Relaxed structures: Ge2SbAuTe5

Biaxial strain was applied to Ge2SbAuTe5 in the (0001) plane. Positive strain is tensile. Indices refer to the conventional cell of the ordered crystal (P3m1). The atoms and the rest of the lattice relaxed, so that the only stress is the imposed one.

Ge2SbAuTe5 (P3m1), -2% biaxial strain in the (0001) plane, relaxed in PBE (VASP):
{"group": "P3m1", "cell": {"a": 4.166, "c": 16.591}, "sites": [["Au", "1a", 0, 0, 0.6773], ["Ge", "1b", "1/3", "2/3", 0.886], ["Ge", "1c", "2/3", "1/3", 0.0994], ["Sb", "1a", 0, 0, 0.332], ["Te", "1a", 0, 0, 0.9906], ["Te", "1b", "1/3", "2/3", 0.2013], ["Te", "1b", "1/3", "2/3", 0.5909], ["Te", "1c", "2/3", "1/3", 0.4414], ["Te", "1c", "2/3", "1/3", 0.7811]]}

Ge2SbAuTe5 (P3m1), -1% biaxial strain in the (0001) plane, relaxed in PBE (VASP):
{"group": "P3m1", "cell": {"a": 4.208, "c": 16.382}, "sites": [["Au", "1a", 0, 0, 0.6764], ["Ge", "1b", "1/3", "2/3", 0.8853], ["Ge", "1c", "2/3", "1/3", 0.0993], ["Sb", "1a", 0, 0, 0.3324], ["Te", "1a", 0, 0, 0.9909], ["Te", "1b", "1/3", "2/3", 0.2019], ["Te", "1b", "1/3", "2/3", 0.5909], ["Te", "1c", "2/3", "1/3", 0.4418], ["Te", "1c", "2/3", "1/3", 0.7811]]}

Ge2SbAuTe5 (P3m1), +1% biaxial strain in the (0001) plane, relaxed in PBE (VASP):
{"group": "P3m1", "cell": {"a": 4.293, "c": 15.906}, "sites": [["Au", "1a", 0, 0, 0.6753], ["Ge", "1b", "1/3", "2/3", 0.8835], ["Ge", "1c", "2/3", "1/3", 0.0998], ["Sb", "1a", 0, 0, 0.3342], ["Te", "1a", 0, 0, 0.9903], ["Te", "1b", "1/3", "2/3", 0.203], ["Te", "1b", "1/3", "2/3", 0.59], ["Te", "1c", "2/3", "1/3", 0.4438], ["Te", "1c", "2/3", "1/3", 0.7801]]}

Ge2SbAuTe5 (P3m1), +2% biaxial strain in the (0001) plane, relaxed in PBE (VASP):
{"group": "P3m1", "cell": {"a": 4.336, "c": 15.665}, "sites": [["Au", "1a", 0, 0, 0.675], ["Ge", "1b", "1/3", "2/3", 0.8828], ["Ge", "1c", "2/3", "1/3", 0.1001], ["Sb", "1a", 0, 0, 0.335], ["Te", "1a", 0, 0, 0.99], ["Te", "1b", "1/3", "2/3", 0.2034], ["Te", "1b", "1/3", "2/3", 0.5895], ["Te", "1c", "2/3", "1/3", 0.4447], ["Te", "1c", "2/3", "1/3", 0.7795]]}

Ge2SbAuTe5 (P3m1), +2% biaxial strain in the (0001) plane, other dimensions held, relaxed in PBE (VASP):
{"group": "P3m1", "cell": {"a": 4.336, "c": 16.162}, "sites": [["Au", "1a", 0, 0, 0.6742], ["Ge", "1b", "1/3", "2/3", 0.8835], ["Ge", "1c", "2/3", "1/3", 0.0992], ["Sb", "1a", 0, 0, 0.3322], ["Te", "1a", 0, 0, 0.9918], ["Te", "1b", "1/3", "2/3", 0.2029], ["Te", "1b", "1/3", "2/3", 0.5944], ["Te", "1c", "2/3", "1/3", 0.4395], ["Te", "1c", "2/3", "1/3", 0.7824]]}
